Relaxed structures: WMoS2Te2

In WMoS2Te2, one W atom in 4 was replaced by Cr, Fe or Sb. All runs used one cell of 24 atoms, in which the atoms and the lattice relaxed.

Cr substituting for W in WMoS2Te2 (P3m1), 1 in 4, relaxed in rev-vdW-DF2 (VASP) (doubtful):
{"group": "P3m1", "cell": {"a": 6.679, "c": 13.047}, "sites": [["Cr", "1a", 0, 0, 0.2417], ["Mo", "1b", "1/3", "2/3", 0.7386], ["Mo", "3d", 0.3334, 0.1667, 0.7384], ["S", "1a", 0, 0, 0.6252], ["S", "1b", "1/3", "2/3", 0.1236], ["S", "3d", 0.0001, 0.5, 0.6251], ["S", "3d", 0.3216, 0.1608, 0.1293], ["Te", "1a", 0, 0, 0.8856], ["Te", "1b", "1/3", "2/3", 0.3855], ["Te", "3d", 0.3275, 0.1637, 0.3838], ["Te", "3d", 0.5002, 0.0004, 0.8858], ["W", "3d", 0.0002, 0.5001, 0.2376]]}

Fe substituting for W in WMoS2Te2 (P3m1), 1 in 4, spin-polarized, relaxed in rev-vdW-DF2 (VASP):
{"group": "P3m1", "cell": {"a": 6.702, "c": 13.024}, "sites": [["Fe", "1a", 0, 0, 0.2422], ["Mo", "1b", "1/3", "2/3", 0.7394], ["Mo", "3d", 0.3334, 0.1667, 0.7387], ["S", "1a", 0, 0, 0.6257], ["S", "1b", "1/3", "2/3", 0.1217], ["S", "3d", 0.0005, 0.5003, 0.6256], ["S", "3d", 0.3193, 0.1596, 0.1309], ["Te", "1a", 0, 0, 0.8858], ["Te", "1b", "1/3", "2/3", 0.3827], ["Te", "3d", 0.332, 0.166, 0.3844], ["Te", "3d", 0.5004, 0.0007, 0.8862], ["W", "3d", 0.0004, 0.5002, 0.235]]}

Sb substituting for W in WMoS2Te2 (P3m1), 1 in 4, relaxed in rev-vdW-DF2 (VASP):
{"group": "P3m1", "cell": {"a": 6.793, "c": 13.177}, "sites": [["Mo", "1b", "1/3", "2/3", 0.7389], ["Mo", "3d", 0.3335, 0.1668, 0.74], ["S", "1a", 0, 0, 0.6297], ["S", "1b", "1/3", "2/3", 0.1348], ["S", "3d", 0.372, 0.186, 0.118], ["S", "3d", 0.5002, 0.0004, 0.629], ["Sb", "1a", 0, 0, 0.2112], ["Te", "1a", 0, 0, 0.8842], ["Te", "1b", "1/3", "2/3", 0.3845], ["Te", "3d", 0.0014, 0.5007, 0.8838], ["Te", "3d", 0.347, 0.1735, 0.3936], ["W", "3d", 0.5017, 0.0034, 0.2411]]}
